Relaxed structures: NaNbO3

Films of NaNbO3 with (10-11) faces were cut to different thicknesses. Each has the bulk's composition, and bare surfaces. The in-plane lattice was held at the bulk's, and all atoms relaxed.

The (10-11) surface of NaNbO3 (R-3), 4.4 Å film, relaxed in PBEsol (VASP):
10
Lattice="5.3305 0 0 -2.6653 5.4245 0 0 0 16.8924" pbc="T T F"
O -0.335 2.911 6.515
Na 2.754 3.981 6.908
O 3.936 0.419 7.598
Nb -0.038 1.932 7.961
O 1.054 0.199 8.19
O 1.611 2.607 8.702
Nb 2.703 0.873 8.931
O 4.06 2.386 9.294
Na 2.577 4.248 9.985
O 0.335 5.319 10.378

The (10-11) surface of NaNbO3 (R-3), 8.9 Å film, relaxed in PBEsol (VASP):
20
Lattice="5.3305 0 0 -2.6653 5.4245 0 0 0 21.3191" pbc="T T F"
O -0.389 2.761 6.455
Na 2.952 3.978 6.858
O 4.024 0.391 7.753
Nb 0.078 1.883 7.918
O 1.207 0.147 8.34
O 1.834 2.577 8.298
Nb 2.784 0.905 9.083
O -1.029 2.391 9.345
Na 2.667 4.066 9.929
O 0.607 5.106 10.448
O 2.058 1.814 10.871
Na -0.002 2.855 11.39
O -1.636 4.529 11.974
Nb 2.546 0.591 12.236
O 4.124 1.349 12.979
O 0.832 4.344 13.021
Nb 2.588 5.037 13.401
O 1.306 1.104 13.566
Na -0.287 2.942 14.461
O 3.054 4.159 14.864

The (10-11) surface of NaNbO3 (R-3), 13.3 Å film, relaxed in PBEsol (VASP):
30
Lattice="5.3305 0 0 -2.6653 5.4245 0 0 0 25.7457" pbc="T T F"
O -0.385 2.794 6.462
Na 2.929 3.983 6.875
O 4.007 0.412 7.719
Nb 0.071 1.893 7.913
O 1.191 0.151 8.331
O 1.824 2.58 8.321
Nb 2.778 0.896 9.065
O -1.038 2.382 9.343
Na 2.709 4.062 10.008
O 0.597 5.052 10.397
O 2.084 1.784 10.883
Na 0.049 2.868 11.339
O -1.568 4.574 12.069
Nb 2.663 0.56 12.2
O 4.324 1.302 12.729
O 1.007 4.309 13.016
Nb 2.667 5.05 13.546
O 1.568 1.037 13.676
Na -0.049 2.743 14.407
O 3.246 3.827 14.863
O 4.733 0.558 15.349
Na 2.621 1.549 15.738
O 1.038 3.229 16.403
Nb 2.552 4.715 16.681
O 1.474 0.036 17.415
O 3.507 3.031 17.424
Nb -0.071 3.718 17.832
O 1.323 5.199 18.027
Na 2.402 1.628 18.871
O 0.385 2.817 19.284

The (10-11) surface of NaNbO3 (R-3), 17.7 Å film, relaxed in PBEsol (VASP):
40
Lattice="5.3305 0 0 -2.6653 5.4245 0 0 0 30.1724" pbc="T T F"
O -0.383 2.779 6.455
Na 2.936 3.976 6.866
O 4.013 0.401 7.721
Nb 0.075 1.885 7.91
O 1.196 0.145 8.326
O 1.828 2.574 8.313
Nb 2.782 0.892 9.063
O -1.034 2.377 9.34
Na 2.705 4.057 9.991
O 0.597 5.05 10.398
O 2.085 1.785 10.878
Na 0.04 2.86 11.353
O -1.584 4.578 12.047
Nb 2.657 0.558 12.195
O 4.313 1.296 12.742
O 0.991 4.303 13.017
Nb 2.66 5.037 13.531
O 1.556 1.027 13.668
Na -0.002 2.746 14.487
O 3.237 3.773 14.818
O 4.759 0.528 15.355
Na 2.667 1.555 15.685
O 1.109 3.274 16.504
Nb 2.671 4.689 16.642
O -0.991 5.423 17.155
O 3.682 3.005 17.43
Nb 0.008 3.743 17.978
O 1.584 5.148 18.125
Na 2.626 1.441 18.819
O 0.58 2.517 19.294
O -0.597 4.676 19.775
Na -0.04 0.244 20.181
O 3.699 1.924 20.833
Nb -0.117 3.41 21.11
O 1.469 4.156 21.846
O 0.837 1.727 21.859
Nb 2.59 2.416 22.262
O -1.347 3.9 22.451
Na 5.059 0.325 23.306
O 3.049 1.522 23.718
